Relaxed structures: Zr2FePt9

One point defect at a time was put into Zr2FePt9: Fe-on-Pt antisite (site 1 of 4); Pt vacancy (site 3 of 4); Fe-on-Pt antisite (site 4 of 4). The perfect cell has 24 atoms. Its lattice was held, and the atoms relaxed.

A neutral Fe-on-Pt antisite (site 1 of 4) in Zr2FePt9 (P4/mmm), 24-atom cell, spin-polarized, not the ground state, relaxed in PBEsol:
{"group": "I4/mmm", "cell": {"a": 5.601, "c": 23.643}, "sites": [["Fe", "2a", 0, 0, 0], ["Fe", "4c", 0, 0.5, 0], ["Pt", "2b", 0, 0, 0.5], ["Pt", "4e", 0, 0, 0.1644], ["Pt", "4e", 0, 0, 0.3348], ["Pt", "8f", 0.25, 0.25, 0.25], ["Pt", "16m", 0.2486, 0.2486, 0.0779], ["Zr", "8g", 0, 0.5, 0.163]]}

A neutral Fe-on-Pt antisite (site 1 of 4) in Zr2FePt9 (P4/mmm), 24-atom cell, spin-polarized, not the ground state, relaxed in r2SCAN:
{"group": "I4/mmm", "cell": {"a": 5.636, "c": 23.804}, "sites": [["Fe", "2a", 0, 0, 0], ["Fe", "4c", 0, 0.5, 0], ["Pt", "2b", 0, 0, 0.5], ["Pt", "4e", 0, 0, 0.1644], ["Pt", "4e", 0, 0, 0.3345], ["Pt", "8f", 0.25, 0.25, 0.25], ["Pt", "16m", 0.2489, 0.2489, 0.0782], ["Zr", "8g", 0, 0.5, 0.1631]]}

A neutral Pt vacancy (site 3 of 4) in Zr2FePt9 (P4/mmm), 24-atom cell, spin-polarized, not the ground state, relaxed in PBEsol:
{"group": "I4mm", "cell": {"a": 5.601, "c": 23.643}, "sites": [["Fe", "4b", 0, 0.5, 0.0005], ["Pt", "2a", 0, 0, 0.0009], ["Pt", "2a", 0, 0, 0.3332], ["Pt", "2a", 0, 0, 0.4999], ["Pt", "2a", 0, 0, 0.6654], ["Pt", "2a", 0, 0, 0.8356], ["Pt", "8c", 0.2478, 0.2478, 0.0812], ["Pt", "8c", 0.2489, 0.2489, 0.2488], ["Pt", "8c", 0.2497, 0.2497, 0.42], ["Zr", "4b", 0, 0.5, 0.1639], ["Zr", "4b", 0, 0.5, 0.3355]]}

A neutral Pt vacancy (site 3 of 4) in Zr2FePt9 (P4/mmm), 24-atom cell, spin-polarized, not the ground state, relaxed in r2SCAN:
{"group": "I4mm", "cell": {"a": 5.636, "c": 23.804}, "sites": [["Fe", "4b", 0, 0.5, 0.0005], ["Pt", "2a", 0, 0, 0.001], ["Pt", "2a", 0, 0, 0.3331], ["Pt", "2a", 0, 0, 0.4998], ["Pt", "2a", 0, 0, 0.6654], ["Pt", "2a", 0, 0, 0.8355], ["Pt", "8c", 0.2478, 0.2478, 0.0813], ["Pt", "8c", 0.2488, 0.2488, 0.2488], ["Pt", "8c", 0.2498, 0.2498, 0.42], ["Zr", "4b", 0, 0.5, 0.1638], ["Zr", "4b", 0, 0.5, 0.3356]]}

A neutral Fe-on-Pt antisite (site 4 of 4) in Zr2FePt9 (P4/mmm), 24-atom cell, spin-polarized, not the ground state, relaxed in PBEsol:
24
Lattice="-3.9604 3.9604 0 -3.9604 -3.9604 0 3.9604 0 11.8213" pbc="T T T"
Pt -5.889 -1.98 0.028
Pt -2.032 -1.98 0.028
Fe -3.96 -3.882 0.061
Fe -3.96 -0.079 0.061
Fe -3.96 -1.98 1.781
Pt -5.941 0 1.891
Pt -1.98 0 1.891
Pt -3.96 1.98 1.873
Pt -2.041 -1.98 3.873
Zr -3.96 0.027 3.867
Zr 0 -0.027 3.867
Pt -1.919 1.98 3.873
Pt -3.96 -1.98 5.899
Pt -5.941 0 5.9
Pt -1.98 0 5.9
Pt -3.96 1.98 5.891
Pt -1.973 -1.98 7.915
Pt -1.988 1.98 7.915
Zr -3.96 -0.016 7.965
Zr 0 0.016 7.965
Pt 0 -1.98 9.923
Pt -1.98 0 9.95
Pt 1.98 0 9.95
Pt 0 1.98 9.945

A neutral Fe-on-Pt antisite (site 4 of 4) in Zr2FePt9 (P4/mmm), 24-atom cell, spin-polarized, not the ground state, relaxed in r2SCAN:
24
Lattice="-3.9856 3.9856 0 -3.9856 -3.9856 0 3.9856 0 11.9021" pbc="T T T"
Fe -3.986 -3.926 0.044
Pt -5.926 -1.993 0.029
Pt -2.045 -1.993 0.029
Fe -3.986 -0.059 0.044
Fe -3.986 -1.993 1.748
Pt -5.978 0 1.917
Pt -1.993 0 1.917
Pt -3.986 1.993 1.894
Pt -2.074 -1.993 3.901
Zr -3.986 0.046 3.913
Zr 0 -0.046 3.913
Pt -1.911 1.993 3.901
Pt -3.986 -1.993 5.945
Pt -5.978 0 5.941
Pt -1.993 0 5.941
Pt -3.986 1.993 5.934
Pt -1.984 -1.993 7.968
Zr -3.986 -0.017 8.025
Zr 0 0.017 8.025
Pt -2.002 1.993 7.968
Pt 0 -1.993 9.989
Pt -1.993 0 10.015
Pt 1.993 0 10.015
Pt 0 1.993 10.006
